Trigonal In4B2P3As3 from first principles

In4B2P3As3 was built from In4Ga2P3As3 (P3m1; itself made from InAs by substitution) by replacing Ga by B.

Method
Our DFT code relaxed the cell in r2SCAN, with our DFT code's soft PAW datasets, plane waves to 500 eV, Gaussian smearing of 0.02 eV. A copy was also relaxed with PBEsol (our DFT code).

Computing times, on virtual CPUs of a shared AMD EPYC server
Method | k-points | One run
r2SCAN (our DFT code) | 7×7×1 | 46 s on 1 CPU
PBEsol (our DFT code) | 7×7×1 | 40 s on 1 CPU
SCAN (VASP) | 7×7×1 | not given
One run is the wall time to compute the 12-atom cell from scratch, at fixed geometry with those k-points, plus any analysis of its bands, orbitals and charges, which differs between methods.

A machine-learned potential finds that this structure, once disturbed, distorts and gains at least 96 meV per atom. The formation energy's elemental references include orthorhombic P. The hardness isn't simulated, but is estimated as 0.151 times the shear modulus, by Teter's empirical rule. In tests on known covalent crystals, that was typically within 20% of the measured hardness, and at times 50% off. It leaves out the hardening of real samples by alloying, dopants and other defects.

Structure
data_In4B2P3As3
_symmetry_space_group_name_H-M 'P3m1'
_symmetry_Int_Tables_number 156
_cell_length_a 3.951
_cell_length_b 3.951
_cell_length_c 19.747
_cell_angle_alpha 90
_cell_angle_beta 90
_cell_angle_gamma 120
loop_
_atom_site_label
_atom_site_fract_x
_atom_site_fract_y
_atom_site_fract_z
P1 0.3333 0.6667 0.1833
P2 0.6667 0.3333 0.3116
P3 0.6667 0.3333 0.815
B1 0.6667 0.3333 0.2134
B2 0.6667 0.3333 0.7166
As1 0 0 0.9973
As2 0 0 0.4936
As3 0.3333 0.6667 0.6842
In1 0.3333 0.6667 0.0551
In2 0 0 0.3624
In3 0.3333 0.6667 0.5514
In4 0 0 0.8661

Properties
Method | Formation energy (eV/atom) | Volume per atom (Å³) | Bulk modulus (GPa) | Vickers hardness estimate (GPa)
r2SCAN | 0.011 | 22.25 | 72 | 4.3
PBEsol | 0.134 | 21.84 | 71 | 4.5

It has no band gap in r2SCAN. GAM in the program VASP disagrees on the formation energy, giving 0.313 eV/atom. The hybrid HSE06 in our DFT code has no result, as its electronic state failed the program's own checks. The hybrid HSE06 in the program VASP has no result, as it failed a test of convergence.

Stability
At 0 K, PBEsol finds no imaginary vibration at the zone centre, though the machine-learned potential PET-OMAD-S finds a vibration that is very soft or unstable.